Relaxed structures: Ge

In pure Ge, one Ge atom in 32 was replaced by P, In or Sb. All runs used one cell of 32 atoms, in which the atoms and the lattice relaxed.

In substituting for Ge in Ge (Fd-3m), 1 in 32, relaxed in PBEsol (GPAW):
{"group": "I-43m", "cell": {"a": 11.422}, "sites": [["Ge", "6b", 0, 0, 0.5], ["Ge", "8c", 0.1299, 0.1299, 0.1299], ["Ge", "24g", 0.0016, 0.2517, 0.2517], ["Ge", "24g", 0.1236, 0.1236, 0.6256], ["In", "2a", 0, 0, 0]]}

Sb substituting for Ge in Ge (Fd-3m), 1 in 32, relaxed in PBEsol (GPAW):
{"group": "I-43m", "cell": {"a": 11.458}, "sites": [["Ge", "6b", 0, 0, 0.5], ["Ge", "8c", 0.1335, 0.1335, 0.1335], ["Ge", "24g", 0.0015, 0.2522, 0.7478], ["Ge", "24g", 0.1242, 0.1242, 0.6246], ["Sb", "2a", 0, 0, 0]]}
